Relaxed structures: MoN

In MoN, every Mo atom was replaced by In, Ta or W. Each began in the structure of MoN, and the atoms and the lattice relaxed within its symmetry.

InN (P63/mmc), unstable to distortion according to a learned potential, relaxed in PBE (VASP):
{"group": "P6_3/mmc", "cell": {"a": 3.28, "c": 11.587}, "sites": [["In", "2a", 0, 0, 0], ["In", "2b", 0, 0, 0.25], ["N", "4f", "1/3", "2/3", 0.1222]]}

TaN (P63/mmc), relaxed in PBE (VASP):
{"group": "P6_3/mmc", "cell": {"a": 2.936, "c": 11.73}, "sites": [["N", "4f", "1/3", "2/3", 0.1279], ["Ta", "2a", 0, 0, 0], ["Ta", "2b", 0, 0, 0.25]]}

TaN (P63/mmc), held on the lattice of MoN, relaxed in PBE (VASP):
{"group": "P6_3/mmc", "cell": {"a": 2.86, "c": 11.414}, "sites": [["N", "4f", "1/3", "2/3", 0.1275], ["Ta", "2a", 0, 0, 0], ["Ta", "2b", 0, 0, 0.25]]}
